Relaxed structures: CsRbLu2Se4

Films of CsRbLu2Se4 with (010) faces were cut to different thicknesses. Each has the bulk's composition, and bare surfaces. Indices refer to the conventional cell of the ordered crystal (C2/m). On the hexagonal axes of the simpler crystal in which Rb and Cs aren't told apart, (010) is of the type {11-20}. The in-plane lattice was held at the bulk's, and all atoms relaxed.

The (010) surface of CsRbLu2Se4 (C2/m), 4.2 Å film, relaxed in PBE (GPAW):
16
Lattice="7.2467 0 0 -2.3881 16.3586 0 0 0 15.09" pbc="T T F"
Cs -1.194 8.179 5.977
Rb 3.623 0 6.327
Se 3.098 5.682 6.332
Se 1.761 10.677 6.332
Se 6.562 2.463 6.382
Se -1.703 13.895 6.382
Lu 1.212 4.081 7.446
Lu 3.646 12.278 7.446
Lu 4.84 4.098 7.644
Lu 0.018 12.26 7.644
Se -0.509 5.716 8.707
Se 5.368 10.643 8.707
Se 2.955 2.497 8.758
Rb 2.429 8.179 8.763
Se 1.904 13.861 8.758
Cs 0 0 9.113

The (010) surface of CsRbLu2Se4 (C2/m), 6.3 Å film, relaxed in PBE (GPAW):
24
Lattice="7.2467 0 0 -2.3881 16.3586 0 0 0 17.1799" pbc="T T F"
Cs -1.194 8.179 5.837
Rb 3.623 0 6.084
Se 6.212 2.736 6.422
Se 3.412 5.534 6.437
Se 1.447 10.824 6.437
Se -1.354 13.623 6.422
Lu 1.201 4.117 6.885
Lu 3.657 12.241 6.885
Cs 0 0 8.59
Se 2.542 2.408 8.59
Lu 4.828 4.143 8.59
Se -0.104 5.835 8.59
Rb 2.429 8.179 8.59
Se 4.963 10.523 8.59
Lu 0.031 12.216 8.59
Se 2.316 13.95 8.59
Lu 1.201 4.117 10.295
Lu 3.657 12.241 10.295
Se 3.412 5.534 10.743
Se 1.447 10.824 10.743
Se 6.212 2.736 10.758
Se -1.354 13.623 10.758
Rb 3.623 0 11.096
Cs -1.194 8.179 11.343

The (010) surface of CsRbLu2Se4 (C2/m), 8.4 Å film, relaxed in PBE (GPAW):
32
Lattice="7.2467 0 0 -2.3881 16.3586 0 0 0 19.2699" pbc="T T F"
Cs -1.194 8.179 5.904
Rb 3.623 0 6.15
Se 6.289 2.803 6.28
Se -1.431 13.556 6.28
Se 3.378 5.548 6.37
Se 1.481 10.81 6.37
Lu 1.23 4.124 7.125
Lu 3.629 12.235 7.125
Cs 0 0 8.234
Lu 4.853 4.122 8.247
Lu 0.005 12.237 8.247
Rb 2.429 8.179 8.365
Se 2.582 2.445 8.701
Se 2.277 13.913 8.701
Se -0.097 5.735 8.778
Se 4.956 10.624 8.778
Se 6.15 2.444 10.492
Se -1.291 13.914 10.492
Se 3.471 5.734 10.569
Se 1.387 10.624 10.569
Rb 3.623 0 10.905
Lu 1.2 4.058 11.023
Cs -1.194 8.179 11.036
Lu 3.659 12.301 11.023
Lu 4.823 4.056 12.145
Lu 0.036 12.303 12.145
Se 2.675 2.631 12.9
Se 2.184 13.727 12.9
Se -0.237 5.377 12.99
Se 5.095 10.982 12.99
Rb 2.429 8.179 13.12
Cs 0 0 13.366

The (010) surface of CsRbLu2Se4 (C2/m), 10.4 Å film, relaxed in PBE (GPAW):
40
Lattice="7.2467 0 0 -2.3881 16.3586 0 0 0 21.3599" pbc="T T F"
Cs -1.194 8.179 5.824
Rb 3.623 0 6.071
Se 6.256 2.722 6.371
Se 3.435 5.541 6.42
Se 1.423 10.817 6.42
Se -1.397 13.636 6.371
Lu 1.247 4.085 6.961
Lu 3.612 12.273 6.961
Cs 0 0 8.438
Lu 4.863 4.113 8.45
Rb 2.429 8.179 8.445
Lu -0.004 12.245 8.45
Se 2.536 2.443 8.643
Se 2.323 13.916 8.643
Se -0.012 5.713 8.653
Se 4.871 10.646 8.653
Rb 3.623 0 10.68
Se 6.049 2.621 10.68
Lu 1.236 4.081 10.68
Se 3.622 5.585 10.68
Cs -1.194 8.179 10.68
Se 1.237 10.774 10.68
Lu 3.623 12.277 10.68
Se -1.191 13.737 10.68
Se 2.536 2.443 12.716
Se -0.012 5.713 12.706
Se 4.871 10.646 12.706
Se 2.323 13.916 12.716
Cs 0 0 12.922
Lu 4.863 4.113 12.91
Rb 2.429 8.179 12.915
Lu -0.004 12.245 12.91
Lu 1.247 4.085 14.399
Lu 3.612 12.273 14.399
Se 3.435 5.541 14.939
Se 1.423 10.817 14.939
Se 6.256 2.722 14.989
Se -1.397 13.636 14.989
Rb 3.623 0 15.289
Cs -1.194 8.179 15.536
